Cs2ZnSbH (P21/m)

Cs2ZnSbH was derived from Cs2CdAsH (P21/m) by replacing As by Sb, then replacing Cd by Zn.

Method
The geometry is from PBEsol (GPAW, 550 eV cutoff) under symmetry constraints. Single-point runs followed with the hybrid HSE06 (VASP). Values from the machine-learned potential PET-OMat-S and r2SCAN (VASP) follow a separate relaxation.

Computing times, on virtual CPUs of a shared Intel Xeon server
Method | k-points | One run
PBEsol (GPAW) | 4×5×3 | 4.6 min on 2 CPUs
r2SCAN (VASP) | 4×5×3 | not given
DD-RSH-CAM (VASP) | 2×3×2 | not given
HSE06 (VASP) | 2×3×2 | not given
PET-OMat-S | n/a | under 1 s on 1 CPU
One run is the wall time to compute the 10-atom cell from scratch, at fixed geometry with those k-points, plus any analysis of its bands, orbitals and charges, which differs between methods. One run of DD-RSH-CAM (VASP) leaves out the run for its permittivity.

Spin-orbit coupling is left out of the properties listed below, though the crystal holds Sb.

Structure
The crystal is monoclinic (P21/m). Its primitive cell in POSCAR format:
Cs2ZnSbH
1.0
7.6612 0 0.0035
0 4.4856 0
-3.5441 0 9.9901
H Sb Zn Cs
2 2 2 4
Direct
0.7783 0.75 0.822
0.2217 0.25 0.178
0.6373 0.75 0.2828
0.3627 0.25 0.7172
0.5457 0.75 0.7612
0.4543 0.25 0.2388
0.1959 0.75 0.4029
0.8041 0.25 0.5971
0.2128 0.75 0.9551
0.7872 0.25 0.0449

Zn has 1 H at 1.68 and 2 Sb at 2.60 Å.

Stability
At 0 K, PBEsol finds no imaginary vibration at the zone centre.

Properties
Property | PBEsol | HSE06 | PET-OMat-S | r2SCAN
Band gap (eV) | 1.42 | 2.09 | n/a | 1.72
Formation energy (eV/atom) | −0.340 | n/a | −0.346 | −0.453
Volume per atom (Å³) | 34.34 | n/a | 37.26 | 36.18
Bulk modulus (GPa) | 15 | n/a | 13 | n/a
Shear modulus (GPa) | 7 | n/a | 6 | n/a
Debye temperature from elasticity (K) | 130 | n/a | 123 | n/a

In PBEsol the gap is nearly direct; the valence edge is mainly Sb p and Zn p. mBEEF in the program VASP has no result, as its relaxation didn't settle in 14 steps.